Na5InF8 (I-4)

Na5InF8 was modelled from Ag5InF8 (C2/m) by replacing Ag by Na, then relaxing it anew from a structure of space group I-4.

VASP relaxed the cell in HSE06, with PBE PAW potentials (F, Na_pv, In_d), a 520 eV cutoff, Gaussian smearing of 0.02 eV, 25% exact exchange screened at 0.2 1/Å, and energies, forces and stresses corrected to twice the k-points along each axis by r2SCAN's change. A copy was also relaxed with r2SCAN (VASP) and the machine-learned potential PET-MAD-S 1.6.

Computing times, on virtual CPUs of a shared Intel Xeon server
Method | k-points | One run
HSE06 (VASP) | 2×2×2 | not given
r2SCAN (VASP) | 5×5×5 | not given
rSCAN (GPAW) | 5×5×5 | 3.2 min on 8 CPUs
mTASK (VASP) | 5×5×5 | not given
sX-LDA (VASP) | 3×3×3 | not given
HSE06+BSE (VASP) | 4×4×4 | not given
PET-MAD-S 1.6 | n/a | under 1 s on 1 CPU
One run is the wall time to compute the 14-atom cell from scratch, at fixed geometry with those k-points, plus any analysis of its bands, orbitals and charges, which differs between methods. Semilocal runs correct the energies, forces and stresses of HSE06 (VASP) for a coarse k-mesh, and a single run's time leaves them out. The time of a method with +BSE in its name includes its semilocal bands and screening, but not the run whose gap it borrows.

Optical values are for the mean permittivity over polarisations, from direct transitions, broadened by 0.1 eV or more, and lack excitons, local fields and phonons. They have a k-mesh of their own (8×8×8), which can leave them a few per cent off. For HSE06 they come from its own bands, often on a coarser mesh. The onset of absorption is not the band gap. In tests on known crystals, it was typically 23% too low in PBEsol and 8% too low in r2SCAN, but 9% too high with the hybrid HSE06. In tests on transparent crystals, the index at 589 nm was typically 11% too high in PBEsol and 6% too high in r2SCAN, and 3 or 4% off with the hybrid HSE06. The HSE06 k-mesh is coarse, which can put its gap about 0.1 eV off.

{"space_group": "I-4 (No. 82)", "abc_angstrom": [6.937, 6.937, 6.886], "angles": [90, 90, 90], "sites": [["F", "8g", 0.0538, 0.6764, 0.0361], ["F", "8g", 0.2068, 0.0578, 0.3177], ["Na", "2a", 0, 0, 0], ["Na", "8g", 0.2478, 0.3921, 0.1384], ["In", "2d", 0.5, 0, 0.25]]}

Property | HSE06 | r2SCAN | PET-MAD-S 1.6
Band gap (eV) | 6.82 | 5.52 | n/a
Formation energy (eV/atom) | −2.759 | −2.935 | −2.928
Volume per atom (Å³) | 11.83 | 11.39 | 11.46
Onset of strong absorption (10 per μm), in eV | 7.77 | 6.45 | n/a
Reflectance at 589 nm (%) | 2.3 | 3.0 | n/a
Refractive index at 589 nm | 1.36 | 1.42 | n/a

In HSE06 the gap is nearly direct; the valence edge is mainly F p. Excitons were added by the Bethe-Salpeter equation (HSE06+BSE, in VASP), on PBEsol bands moved rigidly to the gap of HSE06. In tests, such excitons' binding energies lay up to 35% above those of published calculations. The ions are held still. In a polar crystal their screening weakens the real binding, at times severalfold if it is well under 1 eV. The equation's k-mesh and limited bands can put its refractive index 5% off, or 10% near the absorption edge. HSE06's gap is often 1 to 3 eV too narrow in a wide-gap crystal, and about 1 eV in a thin film, which puts the excitons too low by as much, and an index up to 15% too high. In HSE06+BSE, the lowest direct exciton's binding energy is 2.05 eV, the lowest bright exciton's energy is 4.79 eV, the onset of strong absorption is 5.15 eV and the mean refractive index at 589 nm is 1.51. The binding energy counts from the smallest direct gap, and that exciton is bright.

At 0 K, PET-MAD-S 1.6 finds no imaginary vibration at the zone centre. In HSE06 another structure, of space group R-3m, lies 39 meV/atom lower.